Pt2CuAl (I-4m2)

Pt2CuAl was built from Ag2CuAl (I-4m2; itself made from Cu by substitution) by replacing Ag by Pt.

Method
Structure relaxed by PBEsol in the program VASP. Relaxed separately: the machine-learned potential PET-MAD-S 1.6.

Computing times, on virtual CPUs of a shared server
Method | k-points | One run
PBEsol (VASP) | 12×12×12 | 69 s on 1 CPU
PET-MAD-S 1.6 | n/a | under 1 s on 1 CPU
One run is the wall time to compute the 4-atom cell from scratch, at fixed geometry with those k-points, plus any analysis of its bands, orbitals and charges, which differs between methods.

A machine-learned potential finds that this structure, once disturbed, distorts and gains at least 8 meV per atom. In a related crystal, the Drude plasma energy (mean over directions) still moved with a finer grid through the Fermi surface. The plasma energy is the unscreened one, from the bands' slopes on the Fermi surface, which was sampled on a fine grid of its own, and not on the k-mesh. It is not the plasmon's energy, which is shifted by transitions between bands. Among metals that have been measured, Drude fits to optical data mostly come within 10% of such values for simple and noble metals. They are up to about 40% lower for transition metals and their compounds, and lower still for strongly correlated ones. The mean over directions is a root mean square, and can be far from the value in any one direction: here the values in the basal plane and along c differ by a factor of up to 1.5. Spin-orbit coupling can matter with Pt: in tests on metals with 5d elements, it lowered the plasma energy by 5% typically and 17% at most. The product ρλ of resistivity and mean free path follows from the Fermi surface alone, which was sampled on a fine grid of its own, and not on the k-mesh. It assumes one mean free path λ for all electrons, and gives neither ρ nor λ by itself. The smaller it is, the less resistivity a thin film's or wire's surfaces add. As a guide to real films it is rough: among metals that have been measured, fits to resistivity against thickness match it for some, and are larger for most, at times tenfold. The mean over directions is a harmonic one, and can be far from the value in any one direction: here the values in the basal plane and along c differ by a factor of up to 2.3. Spin-orbit coupling can matter with Pt: in tests on W and Pt, it raised ρλ by 10 to 25%.

Structure
The crystal is tetragonal (I-4m2). Its primitive cell in POSCAR format:
Pt2CuAl
1.0
-1.8717 1.8717 3.9561
1.8717 -1.8717 3.9561
1.8717 1.8717 -3.9561
Al Cu Pt
1 1 2
Direct
0.75 0.25 0.5
0.5 0.5 0
0 0 0
0.25 0.75 0.5

Stability
At 0 K, PBEsol finds no imaginary vibration at the zone centre.

Properties
Method | Formation energy (eV/atom) | Volume per atom (Å³) | Drude plasma energy (mean over directions), in eV | Resistivity times mean free path, ρλ (mean over directions), in 10⁻¹⁶ Ω m²
PBEsol | −0.550 | 13.86 | 5.76 | 10.6
PET-MAD-S 1.6 | −0.608 | 14.09 | n/a | n/a

It has no band gap in PBEsol.